Relaxed structures: LaCeNi2Bi2

In LaCeNi2Bi2, every La atom was replaced by Sc, Y or Pr. Each began in the structure of LaCeNi2Bi2, and the atoms and the lattice relaxed within its symmetry.

CeScNi2Bi2 (P-4m2), held on the lattice of LaCeNi2Bi2, spin-polarized, relaxed in PBEsol (VASP):
{"group": "P-4m2", "cell": {"a": 4.642, "c": 6.562}, "sites": [["Bi", "1b", 0.5, 0.5, 0], ["Bi", "1d", 0, 0, 0.5], ["Ce", "1a", 0, 0, 0], ["Ni", "2g", 0, 0.5, 0.7411], ["Sc", "1c", 0.5, 0.5, 0.5]]}
